Crystal record: Hg2Ag3 (C2/m)

This crystal was built from Au2Ag3 (C2/m) by replacing Au by Hg.

How was it computed?
r2SCAN: meta-GGA DFT (our DFT code), gave the structure
PBEsol: plane-wave DFT (our DFT code), relaxed for itself
MACE-MPA-0: machine-learned potential, relaxed for itself
SOGGA: plane-wave DFT (VASP), relaxed for itself

Computing times, on virtual CPUs of a shared AMD EPYC server
Method | k-points | One run
r2SCAN (our DFT code) | 11×11×8 | 1.8 min on 1 CPU
r2SCAN (VASP) | 11×11×8 | not given
PBEsol (our DFT code) | 11×11×8 | 92 s on 1 CPU
SOGGA (VASP) | 11×11×8 | not given
r2SCAN+D3(BJ)+SOC (our DFT code) | 11×11×8 | 74 s on 4 CPUs
HSE12s (our DFT code) | 9×9×7 | 45 s on 8 CPUs
HSE06 (our DFT code) | 9×9×7 | 50 s on 8 CPUs
MACE-MPA-0 | n/a | under 1 s on 1 CPU
One run is the wall time to compute the 5-atom cell from scratch, at fixed geometry with those k-points, plus any analysis of its bands, orbitals and charges, which differs between methods.

SOGGA is a GGA for solids, which keeps the gradient expansion to second order. The density of states is a broadened average over interpolated bands, and can be 20% or more from the value at the Fermi level itself.

What does the calculation predict?
Formation energy (eV/atom): r2SCAN gives 0.033, PBEsol gives −0.002, MACE-MPA-0 gives 0.045, SOGGA gives −0.016
Volume per atom (Å³): r2SCAN gives 19.12, PBEsol gives 18.30, MACE-MPA-0 gives 19.76, SOGGA gives 18.03
Bulk modulus (GPa): PBEsol gives 99, MACE-MPA-0 gives 67
Density of states at E_F (states/eV per atom): r2SCAN gives 0.25, PBEsol gives 0.26, SOGGA gives 0.26
Shear modulus (GPa): PBEsol gives 25, MACE-MPA-0 gives 15
Debye temperature from elasticity (K): PBEsol gives 175, MACE-MPA-0 gives 136
Highest phonon at Γ (cm⁻¹): r2SCAN gives 119, PBEsol gives 130, MACE-MPA-0 gives 108

It has no band gap in r2SCAN. It has none in HSE12s or HSE06 either. Local-orbital LDA in the program SIESTA disagrees on the formation energy, giving −0.232 eV/atom.

What is known of its stability?
At 0 K, r2SCAN finds no imaginary vibration at the zone centre. In r2SCAN it is unstable against its elements.

Where are the atoms?
Monoclinic, C2/m (No. 12), with a = 9.445 Å, b = 4.166 Å, c = 6.762 Å, β = 134.1°
Ag 2a (0, 0, 0), 4i (0.203, 0, 0.599)
Hg 4i (0.406, 0, 0.204)